Relaxed structures: RbKBa6

In RbKBa6, a fraction x of the Ba atoms was replaced by Sr. Every composition used one cell of 8 atoms with 6 of these sites, and the atoms and the lattice relaxed.

RbKBa6 (P-6m2), relaxed in LDA (SIESTA):
{"group": "P-6m2", "cell": {"a": 8.304, "c": 6.884}, "sites": [["Ba", "3j", 0.3371, 0.1686, 0], ["Ba", "3k", 0.5012, 0.0024, 0.5], ["K", "1c", "1/3", "2/3", 0], ["Rb", "1b", 0, 0, 0.5]]}

RbKBa5Sr (Amm2), relaxed in PBEsol (our DFT code):
{"group": "Amm2", "cell": {"a": 7.304, "b": 8.88, "c": 15.273}, "sites": [["Ba", "2b", 0.5, 0, 0.1616], ["Ba", "4d", 0, 0.2431, 0.0823], ["Ba", "4e", 0.5, 0.2439, 0.9167], ["K", "2a", 0, 0, 0.334], ["Rb", "2b", 0.5, 0, 0.6665], ["Sr", "2a", 0, 0, 0.8398]]}

RbKBa3Sr3 (Pm), relaxed in PBEsol (our DFT code):
{"group": "Pm", "cell": {"a": 8.757, "b": 7.212, "c": 8.758, "beta": 119.84}, "sites": [["Ba", "1a", 0.8378, 0, 0.1614], ["Ba", "1a", 0.838, 0, 0.675], ["Ba", "1b", 0.1637, 0.5, 0.8387], ["K", "1a", 0.3347, 0, 0.6654], ["Rb", "1b", 0.6638, 0.5, 0.3329], ["Sr", "1a", 0.323, 0, 0.1629], ["Sr", "1b", 0.1627, 0.5, 0.3251], ["Sr", "1b", 0.6763, 0.5, 0.8386]]}

RbKBaSr5 (Amm2), relaxed in PBEsol (our DFT code):
{"group": "Amm2", "cell": {"a": 7.091, "b": 8.676, "c": 15.086}, "sites": [["Ba", "2a", 0, 0, 0.1631], ["K", "2a", 0, 0, 0.6667], ["Rb", "2b", 0.5, 0, 0.3342], ["Sr", "2b", 0.5, 0, 0.8368], ["Sr", "4d", 0, 0.2423, 0.9196], ["Sr", "4e", 0.5, 0.2441, 0.0799]]}

RbKBaSr5 (Amm2), relaxed in LDA (SIESTA):
{"group": "Amm2", "cell": {"a": 6.789, "b": 8.016, "c": 14.614}, "sites": [["Ba", "2a", 0, 0, 0.1746], ["K", "2a", 0, 0, 0.6723], ["Rb", "2b", 0.5, 0, 0.3285], ["Sr", "2b", 0.5, 0, 0.8253], ["Sr", "4d", 0, 0.2438, 0.9267], ["Sr", "4e", 0.5, 0.245, 0.073]]}

RbKSr6 (P-6m2), relaxed in PBEsol (our DFT code):
{"group": "P-6m2", "cell": {"a": 8.651, "c": 7.031}, "sites": [["K", "1c", "1/3", "2/3", 0], ["Rb", "1b", 0, 0, 0.5], ["Sr", "3j", 0.3428, 0.1714, 0], ["Sr", "3k", 0.5039, 0.0078, 0.5]]}

RbKSr6 (P-6m2), relaxed in LDA (SIESTA):
{"group": "P-6m2", "cell": {"a": 8.181, "c": 6.763}, "sites": [["K", "1c", "1/3", "2/3", 0], ["Rb", "1b", 0, 0, 0.5], ["Sr", "3j", 0.3393, 0.1696, 0], ["Sr", "3k", 0.5023, 0.0045, 0.5]]}
